Relaxed structures: Hf3ZrO8

In Hf3ZrO8, every O atom was replaced by S or Se. Each began in the structure of Hf3ZrO8, and the atoms and the lattice relaxed within its symmetry.

Hf3ZrS8 (Pmm2), unstable to distortion according to a learned potential, relaxed in PBEsol (VASP):
{"group": "Pmm2", "cell": {"a": 4.34, "b": 8.667, "c": 6.3}, "sites": [["Hf", "1d", 0.5, 0.5, 0.5002], ["Hf", "2g", 0, 0.2507, 0.9998], ["S", "1a", 0, 0, 0.2016], ["S", "1a", 0, 0, 0.7061], ["S", "1b", 0, 0.5, 0.2021], ["S", "1b", 0, 0.5, 0.7013], ["S", "2h", 0.5, 0.2516, 0.2961], ["S", "2h", 0.5, 0.2532, 0.7982], ["Zr", "1c", 0.5, 0, 0.5003]]}
